Tetragonal ZrCrAu8 from first principles

This crystal was built from TiAu4 (I4/m) by replacing 50% of the Ti by Zr in an ordered pattern, then replacing Ti by Cr.

The geometry is from r2SCAN (500 eV cutoff) under symmetry constraints. Values from PBEsol and the machine-learned potential PET-OMat-S follow a separate relaxation.

Computing times, on virtual CPUs of a shared AMD EPYC server
Method | k-points | One run
r2SCAN | 8×5×5 | 2.3 min on 1 CPU
PBEsol | 8×5×5 | 74 s on 1 CPU
r2SCAN+rVV10 | 8×5×5 | 69 s on 1 CPU
PET-OMat-S | n/a | under 1 s on 1 CPU
PBEsol+DMFT (w2dynamics) | 8×6×6 | not given
One run is the wall time to compute the 10-atom cell from scratch, at fixed geometry with those k-points, plus any analysis of its bands, orbitals and charges, which differs between methods. DMFT's k-points and times are for primitive cells, which can have fewer atoms, and one run covers its bands and all the iterations of its loop.

r2SCAN tends to overstate a metal's moments. The density of states is a broadened average over interpolated bands, and can be 20% or more from the value at the Fermi level itself. Bulk ZrCrAu8 was computed with parallel spins. At its relaxed geometry under PBEsol, the lower of two antiparallel starts ends about 50 meV per magnetic atom higher, and no other order was tried.

Property | r2SCAN | PBEsol | PET-OMat-S
Formation energy (eV/atom) | −0.262 | −0.211 | −0.223
Spin moment per atom (μB) | 0.36 | 0.34 | n/a
Volume per atom (Å³) | 17.54 | 16.98 | 17.80
Bulk modulus (GPa) | n/a | 168 | 116
Density of states at E_F (states/eV per atom) | 0.39 | 0.38 | n/a
Shear modulus (GPa) | n/a | 45 | 36
Debye temperature from elasticity (K) | n/a | 213 | 193
Highest phonon at Γ (cm⁻¹) | 178 | 187 | 173

It has no band gap in r2SCAN. Dynamical mean-field theory (PBEsol+DMFT in w2dynamics; U = 4.5 eV and J = 0.7 eV on Cr d) describes the paramagnet at 600 K. Such results depend on U and J. The paramagnet is a metal whose carriers scatter off the localised d electrons of Cr, so no mass enhancement is given. It has unscreened d moments of up to 4.3 μB.

At 0 K, r2SCAN finds no imaginary vibration at the zone centre.

The crystal is tetragonal (P4/m). Its primitive cell in fractional coordinates:
a, b, c = 4.065, 6.569, 6.569 Å; α, β, γ = 90°, 90°, 90°
Zr 0 0 0
Cr 0.5 0.5 0.5
Au 0 0.2062 0.3989
Au 0.5 0.7006 0.896
Au 0.5 0.2994 0.104
Au 0 0.7938 0.6011
Au 0 0.6011 0.2062
Au 0.5 0.104 0.7006
Au 0.5 0.896 0.2994
Au 0 0.3989 0.7938